Relaxed structures: Cu3VSeS3

Biaxial strain was applied to Cu3VSeS3 in the (0001) plane. Positive strain is tensile. Indices refer to the conventional cell of the ordered crystal (R3m). On the cubic axes of the simpler crystal in which S and Se aren't told apart, (0001) is of the type {111}. The atoms and the rest of the lattice relaxed, so that the only stress is the imposed one.

Cu3VSeS3 (R3m), +0.75% biaxial strain in the (0001) plane, relaxed in r2SCAN (VASP):
{"group": "R3m", "cell": {"a": 7.808, "c": 9.163}, "sites": [["Cu", "9b", 0.1692, 0.3384, 0.8356], ["S", "9b", 0.0267, 0.5133, 0.7491], ["Se", "3a", 0, 0, 0.7454], ["V", "3a", 0, 0, 0.0006]]}

Cu3VSeS3 (R3m), +0.75% biaxial strain in the (0001) plane, relaxed in PBEsol (VASP):
{"group": "R3m", "cell": {"a": 7.726, "c": 9.047}, "sites": [["Cu", "9b", 0.1689, 0.3378, 0.8353], ["S", "9b", 0.0238, 0.5119, 0.7504], ["Se", "3a", 0, 0, 0.7421], ["V", "3a", 0, 0, 0.0008]]}

Cu3VSeS3 (R3m), +1.5% biaxial strain in the (0001) plane, relaxed in r2SCAN (VASP):
{"group": "R3m", "cell": {"a": 7.866, "c": 9.108}, "sites": [["Cu", "9b", 0.1688, 0.3376, 0.835], ["S", "9b", 0.029, 0.5145, 0.7499], ["Se", "3a", 0, 0, 0.7443], ["V", "3a", 0, 0, 0.001]]}

Cu3VSeS3 (R3m), +1.5% biaxial strain in the (0001) plane, relaxed in PBEsol (VASP):
{"group": "R3m", "cell": {"a": 7.783, "c": 8.987}, "sites": [["Cu", "9b", 0.1685, 0.3369, 0.8347], ["S", "9b", 0.0262, 0.5131, 0.7513], ["Se", "3a", 0, 0, 0.7409], ["V", "3a", 0, 0, 0.0012]]}

Cu3VSeS3 (R3m), +2.25% biaxial strain in the (0001) plane, relaxed in r2SCAN (VASP):
{"group": "R3m", "cell": {"a": 7.924, "c": 9.051}, "sites": [["Cu", "9b", 0.1685, 0.3369, 0.8345], ["S", "9b", 0.0313, 0.5156, 0.7507], ["Se", "3a", 0, 0, 0.7431], ["V", "3a", 0, 0, 0.0013]]}

Cu3VSeS3 (R3m), +2.25% biaxial strain in the (0001) plane, relaxed in PBEsol (VASP):
{"group": "R3m", "cell": {"a": 7.841, "c": 8.929}, "sites": [["Cu", "9b", 0.1681, 0.3362, 0.834], ["S", "9b", 0.0285, 0.5143, 0.7522], ["Se", "3a", 0, 0, 0.7397], ["V", "3a", 0, 0, 0.0015]]}

Cu3VSeS3 (R3m), +2.25% biaxial strain in the (0001) plane, other dimensions held, relaxed in r2SCAN (VASP):
{"group": "R3m", "cell": {"a": 7.924, "c": 9.219}, "sites": [["Cu", "9b", 0.169, 0.338, 0.8352], ["S", "9b", 0.0312, 0.5156, 0.7487], ["Se", "3a", 0, 0, 0.7473], ["V", "3a", 0, 0, 0.0009]]}

Cu3VSeS3 (R3m), +2.25% biaxial strain in the (0001) plane, other dimensions held, relaxed in PBEsol (VASP):
{"group": "R3m", "cell": {"a": 7.841, "c": 9.107}, "sites": [["Cu", "9b", 0.1688, 0.3376, 0.835], ["S", "9b", 0.0284, 0.5142, 0.7499], ["Se", "3a", 0, 0, 0.7444], ["V", "3a", 0, 0, 0.001]]}
